Trigonal Mg3Zn4Se7 from first principles

This crystal was built from Cd3Zn4Se7 (R3; itself made from ZnSe by substitution) by replacing Cd by Mg.

Method
We optimised the atoms and lattice with plane-wave HSE06 in our DFT code, keeping the symmetry. For comparison we relaxed it with r2SCAN (our DFT code), the machine-learned potential PET-OMat-S and r2SCAN+rVV10 (our DFT code).

Computing times, on virtual CPUs of a shared Intel Xeon server
Method | k-points | One run
HSE06 (our DFT code) | 2×2×2 | 77 s on 1 CPU
r2SCAN (our DFT code) | 4×4×4 | 2.3 min on 1 CPU
r2SCAN+rVV10 (our DFT code) | 4×4×4 | 81 s on 1 CPU
DD-PBE0 (VASP) | 2×2×2 | not given
PET-OMat-S | n/a | under 1 s on 1 CPU
One run is the wall time to compute the 14-atom cell from scratch, at fixed geometry with those k-points, plus any analysis of its bands, orbitals and charges, which differs between methods. One run of DD-PBE0 (VASP) leaves out the run for its permittivity. Semilocal runs correct the energies, forces and stresses of HSE06 (our DFT code) for a coarse k-mesh, and a single run's time leaves them out.

The HSE06 k-mesh is coarse, which can put its gap about 0.05 eV off.

Structure
{"space_group": "R3 (No. 146, hexagonal axes)", "abc_angstrom": [10.866, 10.866, 10.069], "angles": [90, 90, 120], "sites": [["Zn", "9b", 0.1443, 0.4309, 0.2832], ["Zn", "3a", 0, 0, 0.2927], ["Se", "9b", 0.4341, 0.2869, 0.0308], ["Se", "9b", 0.1386, 0.4333, 0.0371], ["Se", "3a", 0, 0, 0.0469], ["Mg", "9b", 0.4273, 0.2835, 0.2858]]}

Mg has 4 Se at 2.56 to 2.58 Å; Zn has 4 Se at 2.47 to 2.49 Å.

Properties
Property | HSE06 | r2SCAN | PET-OMat-S | r2SCAN+rVV10
Band gap (eV) | 2.86 | 2.44 | n/a | 2.44
Formation energy (eV/atom) | −1.095 | −1.101 | −0.934 | −1.080
Volume per atom (Å³) | 24.52 | 24.22 | 25.03 | 23.94
Bulk modulus (GPa) | n/a | n/a | 51 | n/a
Harmonic-mean electron mass (m_e) | n/a | 0.169 | n/a | 0.167
Harmonic-mean hole mass (m_e) | n/a | 0.40 | n/a | 0.39
Shear modulus (GPa) | n/a | n/a | 22 | n/a

In HSE06 the gap is direct. LDA in the program GPAW disagrees on the band gap, giving 1.55 eV. GAM in the program VASP disagrees on the formation energy, giving −0.657 eV/atom.

Stability
At 0 K, HSE06 finds no imaginary vibration at the zone centre.